Relaxed structures: Mg2V2O7

In Mg2V2O7, every V atom was replaced by Sb, Ta or Bi. Each began in the structure of Mg2V2O7, and the atoms and the lattice relaxed within its symmetry.

Mg2V2O7 (C2/m), relaxed in optB86b-vdW+U (VASP):
{"group": "C2/m", "cell": {"a": 6.305, "b": 8.712, "c": 5.014, "beta": 101.5}, "sites": [["Mg", "4g", 0, 0.3153, 0], ["O", "2c", 0, 0, 0.5], ["O", "4i", 0.0749, 0.5, 0.2766], ["O", "8j", 0.2279, 0.1671, 0.2033], ["V", "4i", 0.2482, 0.5, 0.6085]]}

Mg2V2O7 (C2/m), relaxed in MS2 (VASP):
{"group": "C2/m", "cell": {"a": 6.248, "b": 8.71, "c": 4.989, "beta": 101.7}, "sites": [["Mg", "4g", 0, 0.3164, 0], ["O", "2c", 0, 0, 0.5], ["O", "4i", 0.0751, 0.5, 0.2788], ["O", "8j", 0.2269, 0.1659, 0.2011], ["V", "4i", 0.2493, 0.5, 0.6108]]}

Mg2V2O7 (C2/m), relaxed in HSEsol (our DFT code):
{"group": "C2/m", "cell": {"a": 6.3, "b": 8.56, "c": 4.902, "beta": 102.26}, "sites": [["Mg", "4g", 0, 0.3153, 0], ["O", "2c", 0, 0, 0.5], ["O", "4i", 0.0811, 0.5, 0.2794], ["O", "8j", 0.2295, 0.1639, 0.2062], ["V", "4i", 0.2456, 0, 0.3953]]}

Mg2Sb2O7 (C2/m), relaxed in optB86b-vdW+U (VASP):
{"group": "C2/m", "cell": {"a": 6.496, "b": 9.122, "c": 5.212, "beta": 100.2}, "sites": [["Mg", "4g", 0, 0.3038, 0], ["O", "2c", 0, 0, 0.5], ["O", "4i", 0.0659, 0.5, 0.2693], ["O", "8j", 0.2359, 0.1801, 0.1973], ["Sb", "4i", 0.2401, 0.5, 0.6201]]}

Mg2Sb2O7 (C2/m), relaxed in MS2 (VASP):
{"group": "C2/m", "cell": {"a": 6.415, "b": 9.152, "c": 5.202, "beta": 99.82}, "sites": [["Mg", "4g", 0, 0.3024, 0], ["O", "2c", 0, 0, 0.5], ["O", "4i", 0.0671, 0.5, 0.2727], ["O", "8j", 0.2352, 0.1779, 0.1944], ["Sb", "4i", 0.2391, 0.5, 0.6223]]}

Mg2Sb2O7 (C2/m), relaxed in SCAN+rVV10 (VASP):
{"group": "C2/m", "cell": {"a": 6.418, "b": 9.034, "c": 5.172, "beta": 100.1}, "sites": [["Mg", "4g", 0, 0.3037, 0], ["O", "2c", 0, 0, 0.5], ["O", "4i", 0.0659, 0.5, 0.2711], ["O", "8j", 0.235, 0.1795, 0.1974], ["Sb", "4i", 0.2399, 0.5, 0.6198]]}

Mg2Sb2O7 (C2/m), relaxed in HSEsol (our DFT code):
{"group": "C2/m", "cell": {"a": 6.361, "b": 9.084, "c": 5.17, "beta": 99.76}, "sites": [["Mg", "4g", 0, 0.3022, 0], ["O", "2c", 0, 0, 0.5], ["O", "4i", 0.0678, 0.5, 0.2761], ["O", "8j", 0.234, 0.1758, 0.1948], ["Sb", "4i", 0.2397, 0.5, 0.6214]]}

Mg2Ta2O7 (C2/m), relaxed in optB86b-vdW+U (VASP):
{"group": "C2/m", "cell": {"a": 6.579, "b": 8.76, "c": 5.314, "beta": 101.27}, "sites": [["Mg", "4g", 0, 0.3135, 0], ["O", "2c", 0, 0, 0.5], ["O", "4i", 0.0597, 0.5, 0.2716], ["O", "8j", 0.2218, 0.1775, 0.1989], ["Ta", "4i", 0.2435, 0.5, 0.6096]]}

Mg2Ta2O7 (C2/m), relaxed in MS2 (VASP):
{"group": "C2/m", "cell": {"a": 6.549, "b": 8.744, "c": 5.291, "beta": 101.45}, "sites": [["Mg", "4g", 0, 0.3141, 0], ["O", "2c", 0, 0, 0.5], ["O", "4i", 0.0603, 0.5, 0.272], ["O", "8j", 0.2208, 0.1764, 0.1975], ["Ta", "4i", 0.2445, 0.5, 0.6105]]}

Mg2Ta2O7 (C2/m), relaxed in SCAN+rVV10 (VASP):
{"group": "C2/m", "cell": {"a": 6.549, "b": 8.646, "c": 5.267, "beta": 101.53}, "sites": [["Mg", "4g", 0, 0.3141, 0], ["O", "2c", 0, 0, 0.5], ["O", "4i", 0.0598, 0.5, 0.2712], ["O", "8j", 0.2219, 0.1778, 0.1993], ["Ta", "4i", 0.2448, 0.5, 0.6084]]}

Mg2Ta2O7 (C2/m), relaxed in HSEsol (our DFT code):
{"group": "C2/m", "cell": {"a": 6.491, "b": 8.727, "c": 5.266, "beta": 101.11}, "sites": [["Mg", "4g", 0, 0.3131, 0], ["O", "2c", 0, 0, 0.5], ["O", "4i", 0.0603, 0.5, 0.2748], ["O", "8j", 0.2214, 0.1755, 0.1968], ["Ta", "4i", 0.2437, 0.5, 0.6123]]}

Mg2Bi2O7 (C2/m), unstable to distortion according to a learned potential, relaxed in optB86b-vdW+U (VASP):
{"group": "C2/m", "cell": {"a": 6.908, "b": 9.145, "c": 5.364, "beta": 101.99}, "sites": [["Bi", "4i", 0.2416, 0.5, 0.6199], ["Mg", "4g", 0, 0.3094, 0], ["O", "2c", 0, 0, 0.5], ["O", "4i", 0.0566, 0.5, 0.2523], ["O", "8j", 0.2396, 0.1936, 0.1917]]}

Mg2Bi2O7 (C2/m), unstable to distortion according to a learned potential, relaxed in MS2 (VASP):
{"group": "C2/m", "cell": {"a": 6.829, "b": 9.176, "c": 5.346, "beta": 102.04}, "sites": [["Bi", "4i", 0.2418, 0.5, 0.6223], ["Mg", "4g", 0, 0.3099, 0], ["O", "2c", 0, 0, 0.5], ["O", "4i", 0.0581, 0.5, 0.2551], ["O", "8j", 0.2389, 0.1906, 0.1886]]}

Mg2Bi2O7 (C2/m), unstable to distortion according to a learned potential, relaxed in SCAN+rVV10 (VASP):
{"group": "C2/m", "cell": {"a": 6.821, "b": 9.05, "c": 5.302, "beta": 102.29}, "sites": [["Bi", "4i", 0.2432, 0.5, 0.6198], ["Mg", "4g", 0, 0.3103, 0], ["O", "2c", 0, 0, 0.5], ["O", "4i", 0.0589, 0.5, 0.254], ["O", "8j", 0.2385, 0.1916, 0.193]]}

Mg2Bi2O7 (C2/m), unstable to distortion according to a learned potential, relaxed in HSEsol (our DFT code):
{"group": "C2/m", "cell": {"a": 6.72, "b": 9.091, "c": 5.288, "beta": 101.75}, "sites": [["Bi", "4i", 0.2424, 0.5, 0.6203], ["Mg", "4g", 0, 0.3082, 0], ["O", "2c", 0, 0, 0.5], ["O", "4i", 0.0608, 0.5, 0.2611], ["O", "8j", 0.2369, 0.1863, 0.1921]]}

Mg2Bi2O7 (C2/m), unstable to distortion according to a learned potential, relaxed in HSE06 (our DFT code):
{"group": "C2/m", "cell": {"a": 6.75, "b": 9.2, "c": 5.333, "beta": 101.92}, "sites": [["Bi", "4i", 0.2432, 0.5, 0.622], ["Mg", "4g", 0, 0.3082, 0], ["O", "2c", 0, 0, 0.5], ["O", "4i", 0.0614, 0.5, 0.2628], ["O", "8j", 0.2356, 0.1847, 0.1899]]}

Mg2Bi2O7 (C2/m), held on the lattice of Mg2V2O7, relaxed in r2SCAN (our DFT code):
{"group": "C2/m", "cell": {"a": 6.379, "b": 8.61, "c": 4.94, "beta": 102.48}, "sites": [["Bi", "4i", 0.2404, 0.5, 0.6336], ["Mg", "4g", 0, 0.3056, 0], ["O", "2c", 0, 0, 0.5], ["O", "4i", 0.069, 0.5, 0.2423], ["O", "8j", 0.2438, 0.2899, 0.7734]]}

Mg2Bi2O7 (C2/m), held on the lattice of Mg2V2O7, relaxed in PBEsol (our DFT code):
{"group": "C2/m", "cell": {"a": 6.339, "b": 8.644, "c": 4.947, "beta": 102.18}, "sites": [["Bi", "4i", 0.239, 0.5, 0.6361], ["Mg", "4g", 0, 0.3046, 0], ["O", "2c", 0, 0, 0.5], ["O", "4i", 0.072, 0.5, 0.2401], ["O", "8j", 0.2418, 0.2889, 0.7727]]}

Mg2Bi2O7 (C2/m), held on the lattice of Mg2V2O7, relaxed in optB86b-vdW+U (VASP):
{"group": "C2/m", "cell": {"a": 6.306, "b": 8.712, "c": 5.014, "beta": 101.5}, "sites": [["Bi", "4i", 0.2368, 0.5, 0.6388], ["Mg", "4g", 0, 0.304, 0], ["O", "2c", 0, 0, 0.5], ["O", "4i", 0.0773, 0.5, 0.2375], ["O", "8j", 0.2398, 0.2861, 0.7718]]}

Mg2Bi2O7 (C2/m), held on the lattice of Mg2V2O7, relaxed in MS2 (VASP):
{"group": "C2/m", "cell": {"a": 6.249, "b": 8.711, "c": 4.989, "beta": 101.71}, "sites": [["Bi", "4i", 0.2376, 0.5, 0.6404], ["Mg", "4g", 0, 0.3052, 0], ["O", "2c", 0, 0, 0.5], ["O", "4i", 0.0776, 0.5, 0.2392], ["O", "8j", 0.2403, 0.2876, 0.7723]]}

Mg2Bi2O7 (C2/m), held on the lattice of Mg2V2O7, relaxed in SCAN+rVV10 (VASP):
{"group": "C2/m", "cell": {"a": 6.31, "b": 8.591, "c": 4.927, "beta": 102.05}, "sites": [["Bi", "4i", 0.239, 0.5, 0.6368], ["Mg", "4g", 0, 0.3049, 0], ["O", "2c", 0, 0, 0.5], ["O", "4i", 0.074, 0.5, 0.2395], ["O", "8j", 0.2406, 0.2873, 0.771]]}

Mg2Bi2O7 (C2/m), held on the lattice of Mg2V2O7, relaxed in HSEsol (our DFT code):
{"group": "C2/m", "cell": {"a": 6.304, "b": 8.559, "c": 4.901, "beta": 102.31}, "sites": [["Bi", "4i", 0.2399, 0.5, 0.633], ["Mg", "4g", 0, 0.3053, 0], ["O", "2c", 0, 0, 0.5], ["O", "4i", 0.0693, 0.5, 0.2435], ["O", "8j", 0.2443, 0.2915, 0.7733]]}

Mg2Bi2O7 (C2/m), held on the lattice of Mg2V2O7, relaxed in HSE06 (our DFT code):
{"group": "C2/m", "cell": {"a": 6.438, "b": 8.592, "c": 4.923, "beta": 103.08}, "sites": [["Bi", "4i", 0.2421, 0.5, 0.6292], ["Mg", "4g", 0, 0.3065, 0], ["O", "2c", 0, 0, 0.5], ["O", "4i", 0.0637, 0.5, 0.2446], ["O", "8j", 0.2472, 0.293, 0.7765]]}
